Relaxed structures: Cd5HgS3Te3

In Cd5HgS3Te3, a fraction x of the Te atoms was replaced by Se. Every composition used one cell of 12 atoms with 3 of these sites, and the atoms and the lattice relaxed.

Cd5HgS3Te3 (Pm), relaxed in revPBE+D3(BJ) (SIESTA):
{"group": "Pm", "cell": {"a": 7.511, "b": 4.4, "c": 10.658, "beta": 91.59}, "sites": [["Cd", "1a", 0.0236, 0, 0.0084], ["Cd", "1a", 0.3027, 0, 0.6869], ["Cd", "1a", 0.644, 0, 0.305], ["Cd", "1b", 0.2089, 0.5, 0.3606], ["Cd", "1b", 0.8435, 0.5, 0.641], ["Hg", "1b", 0.4883, 0.5, 0.9934], ["S", "1a", 0.3337, 0, 0.9228], ["S", "1b", 0.1731, 0.5, 0.5984], ["S", "1b", 0.4957, 0.5, 0.238], ["Te", "1a", 0.0134, 0, 0.2691], ["Te", "1a", 0.6355, 0, 0.5688], ["Te", "1b", 0.8375, 0.5, 0.9078]]}

Cd5HgS3Te2Se (Pm), relaxed in revPBE+D3(BJ) (SIESTA):
{"group": "Pm", "cell": {"a": 7.45, "b": 4.347, "c": 10.552, "beta": 91.18}, "sites": [["Cd", "1a", 0.0282, 0, 0.0243], ["Cd", "1a", 0.2996, 0, 0.6828], ["Cd", "1a", 0.6512, 0, 0.3043], ["Cd", "1b", 0.1898, 0.5, 0.3471], ["Cd", "1b", 0.8475, 0.5, 0.6467], ["Hg", "1b", 0.4918, 0.5, 0.9899], ["S", "1a", 0.3312, 0, 0.9212], ["S", "1b", 0.1731, 0.5, 0.5889], ["S", "1b", 0.4922, 0.5, 0.2373], ["Se", "1a", 0.0079, 0, 0.2722], ["Te", "1a", 0.6402, 0, 0.5703], ["Te", "1b", 0.8471, 0.5, 0.9149]]}

Cd5HgS3TeSe2 (Pm), relaxed in revPBE+D3(BJ) (SIESTA):
{"group": "Pm", "cell": {"a": 7.382, "b": 4.294, "c": 10.47, "beta": 90.67}, "sites": [["Cd", "1a", 0.0254, 0, 0.0177], ["Cd", "1a", 0.3183, 0, 0.6767], ["Cd", "1a", 0.6502, 0, 0.3183], ["Cd", "1b", 0.1844, 0.5, 0.3479], ["Cd", "1b", 0.8371, 0.5, 0.6391], ["Hg", "1b", 0.4899, 0.5, 0.9981], ["S", "1a", 0.3343, 0, 0.9184], ["S", "1b", 0.1732, 0.5, 0.59], ["S", "1b", 0.4938, 0.5, 0.2453], ["Se", "1a", 0.0037, 0, 0.268], ["Se", "1a", 0.6482, 0, 0.572], ["Te", "1b", 0.8415, 0.5, 0.9084]]}

Cd5HgS3Se3 (Pm), relaxed in revPBE+D3(BJ) (SIESTA):
{"group": "Pm", "cell": {"a": 7.328, "b": 4.245, "c": 10.369, "beta": 90.32}, "sites": [["Cd", "1a", 0.0096, 0, 0.0009], ["Cd", "1a", 0.3251, 0, 0.6722], ["Cd", "1a", 0.6566, 0, 0.323], ["Cd", "1b", 0.1786, 0.5, 0.3443], ["Cd", "1b", 0.8418, 0.5, 0.6587], ["Hg", "1b", 0.4897, 0.5, 0.9998], ["S", "1a", 0.3321, 0, 0.9162], ["S", "1b", 0.1724, 0.5, 0.5889], ["S", "1b", 0.4967, 0.5, 0.248], ["Se", "1a", 0.004, 0, 0.2554], ["Se", "1a", 0.6602, 0, 0.5782], ["Se", "1b", 0.8333, 0.5, 0.9144]]}
